Crystal record: Ti6ZnBi2 (P-62m)

This crystal was derived from Zr6ZnSb2 (P-62m) by replacing Sb by Bi, then replacing Zr by Ti.

How was it computed?
r2SCAN: meta-GGA DFT (VASP), gave the structure
PBEsol: plane-wave DFT (GPAW), relaxed for itself
SevenNet-0: machine-learned potential, relaxed for itself
SOGGA11: plane-wave DFT (VASP), relaxed for itself

Computing times, on virtual CPUs of a shared AMD EPYC server
Method | k-points | One run
r2SCAN (VASP) | 5×5×8 | not given
r2SCAN (GPAW) | 5×5×8 | 15 min on 8 CPUs
PBEsol (GPAW) | 5×5×8 | 3.9 min on 2 CPUs
SOGGA11 (VASP) | 5×5×8 | not given
SevenNet-0 | n/a | under 1 s on 1 CPU
PBEsol+DMFT (w2dynamics) | 10×6×6 | not given
One run is the wall time to compute the 9-atom cell from scratch, at fixed geometry with those k-points, plus any analysis of its bands, orbitals and charges, which differs between methods. DMFT's k-points and times are for primitive cells, which can have fewer atoms, and one run covers its bands and all the iterations of its loop.

SOGGA11 is a GGA of the Minnesota family, which keeps the gradient expansion to second order and was otherwise fitted to molecules. The density of states is a broadened average over interpolated bands, and can be 20% or more from the value at the Fermi level itself.

Where are the atoms?
data_Ti6ZnBi2
_symmetry_space_group_name_H-M 'P-62m'
_symmetry_Int_Tables_number 189
_cell_length_a 7.255
_cell_length_b 7.255
_cell_length_c 3.724
_cell_angle_alpha 90
_cell_angle_beta 90
_cell_angle_gamma 120
loop_
_atom_site_label
_atom_site_fract_x
_atom_site_fract_y
_atom_site_fract_z
Zn1 0 0 0
Ti1 0 0.6148 0
Ti2 0 0.2333 0.5
Bi1 0.3333 0.6667 0.5

What is known of its stability?
At 0 K, SevenNet-0 finds no imaginary vibration in a supercell of 18 atoms.

What does the calculation predict?
Property | Method and value
Formation energy (eV/atom) | r2SCAN gives −0.197, PBEsol gives −0.196, SevenNet-0 gives −0.208, SOGGA11 gives −0.278
Volume per atom (Å³) | r2SCAN gives 18.86, PBEsol gives 18.31, SevenNet-0 gives 18.96, SOGGA11 gives 19.74
Bulk modulus (GPa) | SevenNet-0 gives 111
Density of states at E_F (states/eV per atom) | r2SCAN gives 0.71, PBEsol gives 0.71, SOGGA11 gives 0.84

It has no band gap in r2SCAN, and the states at the Fermi level are mainly Ti d. Dynamical mean-field theory (PBEsol+DMFT in w2dynamics; U = 3.7 eV and J = 0.57 eV on Ti d) describes the paramagnet at 600 K. Such results depend on U and J. The paramagnet is a Fermi liquid. It has a mass enhancement of 1.3 and no large unscreened d moment.